Relaxed structures: LaRhIn2

In LaRhIn2, one Rh atom in 8 was replaced by Fe, Co or Ru. All runs used one cell of 32 atoms, in which the atoms and the lattice relaxed.

LaRhIn2 (Cmcm), relaxed in HSEsol:
{"group": "Cmcm", "cell": {"a": 4.505, "b": 10.017, "c": 7.93}, "sites": [["In", "8f", 0, 0.3497, 0.05], ["La", "4c", 0, 0.0607, 0.25], ["Rh", "4c", 0, 0.2038, 0.75]]}

LaRhIn2 (Cmcm), relaxed in HSE06:
{"group": "Cmcm", "cell": {"a": 4.546, "b": 10.126, "c": 8.031}, "sites": [["In", "8f", 0, 0.3491, 0.0502], ["La", "4c", 0, 0.0598, 0.25], ["Rh", "4c", 0, 0.2044, 0.75]]}

Fe substituting for Rh in LaRhIn2 (Cmcm), 1 in 8, relaxed in r2SCAN:
{"group": "Fmm2", "cell": {"a": 9.204, "b": 15.878, "c": 20.222}, "sites": [["Fe", "4a", 0, 0, 0.4621], ["In", "8c", 0, 0.0985, 0.203], ["In", "8c", 0, 0.0994, 0.6996], ["In", "8c", 0, 0.1457, 0.5471], ["In", "8c", 0, 0.1501, 0.0502], ["In", "16e", 0.2498, 0.0999, 0.4504], ["In", "16e", 0.2499, 0.1499, 0.7997], ["La", "4a", 0, 0, 0.3555], ["La", "4a", 0, 0, 0.8449], ["La", "8b", 0.25, 0.25, 0.1548], ["La", "8c", 0, 0.2493, 0.9046], ["La", "8d", 0.2497, 0, 0.0948], ["Rh", "4a", 0, 0, 0.9751], ["Rh", "8b", 0.25, 0.25, 0.0262], ["Rh", "8c", 0, 0.2496, 0.7748], ["Rh", "8d", 0.2485, 0, 0.7258]]}

Fe substituting for Rh in LaRhIn2 (Cmcm), 1 in 8, relaxed in PBEsol:
{"group": "Fmm2", "cell": {"a": 9.058, "b": 15.735, "c": 20.046}, "sites": [["Fe", "4a", 0, 0, 0.2128], ["In", "8c", 0, 0.0988, 0.9518], ["In", "8c", 0, 0.0995, 0.4486], ["In", "8c", 0, 0.1454, 0.2979], ["In", "8c", 0, 0.1502, 0.8014], ["In", "16e", 0.2496, 0.0998, 0.1995], ["In", "16e", 0.25, 0.15, 0.5508], ["La", "4a", 0, 0, 0.1035], ["La", "4a", 0, 0, 0.5938], ["La", "8b", 0.25, 0.25, 0.4059], ["La", "8c", 0, 0.2491, 0.656], ["La", "8d", 0.2496, 0, 0.8438], ["Rh", "4a", 0, 0, 0.7266], ["Rh", "8b", 0.25, 0.25, 0.275], ["Rh", "8c", 0, 0.2495, 0.5235], ["Rh", "8d", 0.2486, 0, 0.4773]]}

Fe substituting for Rh in LaRhIn2 (Cmcm), 1 in 8, relaxed in HSE06:
{"group": "Fmm2", "cell": {"a": 9.14, "b": 15.969, "c": 20.148}, "sites": [["Fe", "4a", 0, 0, 0.2114], ["In", "8c", 0, 0.0982, 0.9532], ["In", "8c", 0, 0.099, 0.4497], ["In", "8c", 0, 0.1459, 0.2968], ["In", "8c", 0, 0.1502, 0.8003], ["In", "16e", 0.2493, 0.0997, 0.7006], ["In", "16e", 0.2496, 0.1503, 0.5496], ["La", "4a", 0, 0, 0.1063], ["La", "4a", 0, 0, 0.5949], ["La", "8b", 0.25, 0.25, 0.4046], ["La", "8c", 0, 0.2493, 0.6544], ["La", "8d", 0.25, 0, 0.8451], ["Rh", "4a", 0, 0, 0.727], ["Rh", "8b", 0.25, 0.25, 0.2747], ["Rh", "8c", 0, 0.2497, 0.5232], ["Rh", "8d", 0.2485, 0, 0.4778]]}

Co substituting for Rh in LaRhIn2 (Cmcm), 1 in 8, relaxed in r2SCAN:
{"group": "Fmm2", "cell": {"a": 9.174, "b": 15.918, "c": 20.228}, "sites": [["Co", "4a", 0, 0, 0.2167], ["In", "8c", 0, 0.0991, 0.9523], ["In", "8c", 0, 0.0997, 0.4496], ["In", "8c", 0, 0.1463, 0.2977], ["In", "8c", 0, 0.1499, 0.8001], ["In", "16e", 0.2486, 0.0997, 0.2004], ["In", "16e", 0.2493, 0.1499, 0.0499], ["La", "4a", 0, 0, 0.1023], ["La", "4a", 0, 0, 0.5946], ["La", "8b", 0.25, 0.25, 0.4049], ["La", "8c", 0, 0.2484, 0.6553], ["La", "8d", 0.2492, 0, 0.8448], ["Rh", "4a", 0, 0, 0.7248], ["Rh", "8b", 0.25, 0.25, 0.2752], ["Rh", "8c", 0, 0.2492, 0.5246], ["Rh", "8d", 0.2487, 0, 0.4755]]}

Co substituting for Rh in LaRhIn2 (Cmcm), 1 in 8, relaxed in PBEsol:
{"group": "Fmm2", "cell": {"a": 9.024, "b": 15.778, "c": 20.061}, "sites": [["Co", "4a", 0, 0, 0.2194], ["In", "8c", 0, 0.0993, 0.951], ["In", "8c", 0, 0.0998, 0.4486], ["In", "8c", 0, 0.1463, 0.2987], ["In", "8c", 0, 0.1499, 0.801], ["In", "16e", 0.2478, 0.0993, 0.1995], ["In", "16e", 0.2491, 0.15, 0.051], ["La", "4a", 0, 0, 0.1001], ["La", "4a", 0, 0, 0.5936], ["La", "8b", 0.25, 0.25, 0.406], ["La", "8c", 0, 0.2483, 0.6564], ["La", "8d", 0.2493, 0, 0.8437], ["Rh", "4a", 0, 0, 0.7261], ["Rh", "8b", 0.25, 0.25, 0.2738], ["Rh", "8c", 0, 0.2492, 0.5231], ["Rh", "8d", 0.2489, 0, 0.477]]}

Co substituting for Rh in LaRhIn2 (Cmcm), 1 in 8, relaxed in HSE06:
{"group": "Fmm2", "cell": {"a": 9.095, "b": 16.038, "c": 20.156}, "sites": [["Co", "4a", 0, 0, 0.2159], ["In", "8c", 0, 0.0988, 0.9525], ["In", "8c", 0, 0.0993, 0.4498], ["In", "8c", 0, 0.1468, 0.2974], ["In", "8c", 0, 0.15, 0.8002], ["In", "16e", 0.2492, 0.1502, 0.0498], ["In", "16e", 0.2495, 0.0997, 0.2008], ["La", "4a", 0, 0, 0.1034], ["La", "4a", 0, 0, 0.5949], ["La", "8b", 0.25, 0.25, 0.4046], ["La", "8c", 0, 0.2482, 0.655], ["La", "8d", 0.2494, 0, 0.8452], ["Rh", "4a", 0, 0, 0.727], ["Rh", "8b", 0.25, 0.25, 0.2733], ["Rh", "8c", 0, 0.2492, 0.5224], ["Rh", "8d", 0.2488, 0, 0.4777]]}

Ru substituting for Rh in LaRhIn2 (Cmcm), 1 in 8, relaxed in r2SCAN:
{"group": "Fmm2", "cell": {"a": 9.213, "b": 15.908, "c": 20.278}, "sites": [["In", "8c", 0, 0.099, 0.2988], ["In", "8c", 0, 0.0999, 0.7997], ["In", "8c", 0, 0.149, 0.9513], ["In", "8c", 0, 0.1499, 0.4497], ["In", "16e", 0.2474, 0.1006, 0.5496], ["In", "16e", 0.249, 0.15, 0.7005], ["La", "4a", 0, 0, 0.1507], ["La", "4a", 0, 0, 0.655], ["La", "8b", 0.25, 0.25, 0.345], ["La", "8c", 0, 0.2492, 0.0952], ["La", "8d", 0.2478, 0, 0.9055], ["Rh", "4a", 0, 0, 0.5244], ["Rh", "8b", 0.25, 0.25, 0.4738], ["Rh", "8c", 0, 0.2494, 0.2249], ["Rh", "8d", 0.2491, 0, 0.7746], ["Ru", "4a", 0, 0, 0.0323]]}

Ru substituting for Rh in LaRhIn2 (Cmcm), 1 in 8, relaxed in PBEsol:
{"group": "Fmm2", "cell": {"a": 9.059, "b": 15.786, "c": 20.098}, "sites": [["In", "8c", 0, 0.0991, 0.9501], ["In", "8c", 0, 0.1, 0.4493], ["In", "8c", 0, 0.149, 0.2997], ["In", "8c", 0, 0.1498, 0.8013], ["In", "16e", 0.2474, 0.1007, 0.6994], ["In", "16e", 0.2491, 0.1501, 0.5506], ["La", "4a", 0, 0, 0.0978], ["La", "4a", 0, 0, 0.5939], ["La", "8b", 0.25, 0.25, 0.4061], ["La", "8c", 0, 0.2492, 0.156], ["La", "8d", 0.2473, 0, 0.3434], ["Rh", "4a", 0, 0, 0.7272], ["Rh", "8b", 0.25, 0.25, 0.2747], ["Rh", "8c", 0, 0.2494, 0.0235], ["Rh", "8d", 0.2491, 0, 0.4769], ["Ru", "4a", 0, 0, 0.2191]]}

Ru substituting for Rh in LaRhIn2 (Cmcm), 1 in 8, relaxed in HSEsol:
{"group": "Fmm2", "cell": {"a": 9.073, "b": 15.762, "c": 20.004}, "sites": [["In", "8c", 0, 0.0989, 0.5491], ["In", "8c", 0, 0.0997, 0.0498], ["In", "8c", 0, 0.1489, 0.2013], ["In", "8c", 0, 0.15, 0.6994], ["In", "16e", 0.2469, 0.1005, 0.7998], ["In", "16e", 0.2489, 0.1503, 0.9503], ["La", "4a", 0, 0, 0.401], ["La", "4a", 0, 0, 0.9053], ["La", "8b", 0.25, 0.25, 0.0947], ["La", "8c", 0, 0.2489, 0.345], ["La", "8d", 0.2475, 0, 0.1557], ["Rh", "4a", 0, 0, 0.7728], ["Rh", "8b", 0.25, 0.25, 0.225], ["Rh", "8c", 0, 0.2494, 0.4761], ["Rh", "8d", 0.2492, 0, 0.0229], ["Ru", "4a", 0, 0, 0.2825]]}

Ru substituting for Rh in LaRhIn2 (Cmcm), 1 in 8, relaxed in HSE06:
{"group": "Fmm2", "cell": {"a": 9.159, "b": 15.954, "c": 20.231}, "sites": [["In", "8c", 0, 0.0987, 0.9513], ["In", "8c", 0, 0.0995, 0.4504], ["In", "8c", 0, 0.1491, 0.2984], ["In", "8c", 0, 0.1501, 0.8004], ["In", "16e", 0.2468, 0.1003, 0.7005], ["In", "16e", 0.2489, 0.1504, 0.5495], ["La", "4a", 0, 0, 0.0998], ["La", "4a", 0, 0, 0.5951], ["La", "8b", 0.25, 0.25, 0.4049], ["La", "8c", 0, 0.2491, 0.1546], ["La", "8d", 0.2474, 0, 0.3447], ["Rh", "4a", 0, 0, 0.7275], ["Rh", "8b", 0.25, 0.25, 0.2747], ["Rh", "8c", 0, 0.2495, 0.0235], ["Rh", "8d", 0.2491, 0, 0.4773], ["Ru", "4a", 0, 0, 0.2176]]}
